Relaxed structures: Ta3W2Mo

Biaxial strain was applied to Ta3W2Mo in the (100) plane. Positive strain is tensile. Indices refer to the conventional cell of the ordered crystal (Cmmm). On the cubic axes of the simpler crystal in which Mo and W aren't told apart, (100) is of the type {110}. The atoms and the rest of the lattice relaxed, so that the only stress is the imposed one.

Ta3W2Mo (Cmmm), -1% biaxial strain in the (100) plane, relaxed in r2SCAN (VASP):
{"group": "Cmmm", "cell": {"a": 4.629, "b": 13.532, "c": 6.38}, "sites": [["Mo", "4j", 0, 0.1661, 0.5], ["Ta", "4k", 0, 0, 0.2506], ["Ta", "8n", 0, 0.3329, 0.251], ["W", "2b", 0, 0.5, 0], ["W", "2c", 0, 0.5, 0.5], ["W", "4i", 0, 0.1668, 0]]}

Ta3W2Mo (Cmmm), -1% biaxial strain in the (100) plane, relaxed in PBEsol (GPAW):
{"group": "Cmmm", "cell": {"a": 4.593, "b": 13.436, "c": 6.345}, "sites": [["Mo", "4j", 0, 0.1662, 0.5], ["Ta", "4k", 0, 0, 0.2507], ["Ta", "8n", 0, 0.3329, 0.2511], ["W", "2b", 0, 0.5, 0], ["W", "2c", 0, 0.5, 0.5], ["W", "4i", 0, 0.1668, 0]]}

Ta3W2Mo (Cmmm), -0.5% biaxial strain in the (100) plane, relaxed in r2SCAN (VASP):
{"group": "Cmmm", "cell": {"a": 4.603, "b": 13.6, "c": 6.413}, "sites": [["Mo", "4j", 0, 0.1661, 0.5], ["Ta", "4k", 0, 0, 0.2505], ["Ta", "8n", 0, 0.333, 0.2511], ["W", "2b", 0, 0.5, 0], ["W", "2c", 0, 0.5, 0.5], ["W", "4i", 0, 0.1668, 0]]}

Ta3W2Mo (Cmmm), -0.5% biaxial strain in the (100) plane, relaxed in PBEsol (GPAW):
{"group": "Cmmm", "cell": {"a": 4.568, "b": 13.504, "c": 6.377}, "sites": [["Mo", "4j", 0, 0.1662, 0.5], ["Ta", "4k", 0, 0, 0.2506], ["Ta", "8n", 0, 0.3329, 0.2511], ["W", "2b", 0, 0.5, 0], ["W", "2c", 0, 0.5, 0.5], ["W", "4i", 0, 0.1668, 0]]}

Ta3W2Mo (Cmmm), +0.5% biaxial strain in the (100) plane, relaxed in r2SCAN (VASP):
{"group": "Cmmm", "cell": {"a": 4.544, "b": 13.737, "c": 6.477}, "sites": [["Mo", "4j", 0, 0.166, 0.5], ["Ta", "4k", 0, 0, 0.2504], ["Ta", "8n", 0, 0.333, 0.2511], ["W", "2b", 0, 0.5, 0], ["W", "2c", 0, 0.5, 0.5], ["W", "4i", 0, 0.1668, 0]]}

Ta3W2Mo (Cmmm), +0.5% biaxial strain in the (100) plane, relaxed in PBEsol (GPAW):
{"group": "Cmmm", "cell": {"a": 4.514, "b": 13.64, "c": 6.441}, "sites": [["Mo", "4j", 0, 0.1662, 0.5], ["Ta", "4k", 0, 0, 0.2505], ["Ta", "8n", 0, 0.333, 0.2512], ["W", "2b", 0, 0.5, 0], ["W", "2c", 0, 0.5, 0.5], ["W", "4i", 0, 0.1668, 0]]}

Ta3W2Mo (Cmmm), +1% biaxial strain in the (100) plane, relaxed in r2SCAN (VASP):
{"group": "Cmmm", "cell": {"a": 4.515, "b": 13.805, "c": 6.509}, "sites": [["Mo", "4j", 0, 0.166, 0.5], ["Ta", "4k", 0, 0, 0.2503], ["Ta", "8n", 0, 0.333, 0.2511], ["W", "2b", 0, 0.5, 0], ["W", "2c", 0, 0.5, 0.5], ["W", "4i", 0, 0.1668, 0]]}

Ta3W2Mo (Cmmm), +1% biaxial strain in the (100) plane, relaxed in PBEsol (GPAW):
{"group": "Cmmm", "cell": {"a": 4.489, "b": 13.708, "c": 6.473}, "sites": [["Mo", "4j", 0, 0.1662, 0.5], ["Ta", "4k", 0, 0, 0.2505], ["Ta", "8n", 0, 0.333, 0.2512], ["W", "2b", 0, 0.5, 0], ["W", "2c", 0, 0.5, 0.5], ["W", "4i", 0, 0.1668, 0]]}

Ta3W2Mo (Cmmm), +1% biaxial strain in the (100) plane, other dimensions held, relaxed in r2SCAN (VASP):
{"group": "Cmmm", "cell": {"a": 4.574, "b": 13.805, "c": 6.509}, "sites": [["Mo", "4j", 0, 0.166, 0.5], ["Ta", "4k", 0, 0, 0.2504], ["Ta", "8n", 0, 0.333, 0.251], ["W", "2b", 0, 0.5, 0], ["W", "2c", 0, 0.5, 0.5], ["W", "4i", 0, 0.1668, 0]]}

Ta3W2Mo (Cmmm), +1% biaxial strain in the (100) plane, other dimensions held, relaxed in PBEsol (GPAW):
{"group": "Cmmm", "cell": {"a": 4.541, "b": 13.708, "c": 6.473}, "sites": [["Mo", "4j", 0, 0.1662, 0.5], ["Ta", "4k", 0, 0, 0.2505], ["Ta", "8n", 0, 0.333, 0.2511], ["W", "2b", 0, 0.5, 0], ["W", "2c", 0, 0.5, 0.5], ["W", "4i", 0, 0.1668, 0]]}
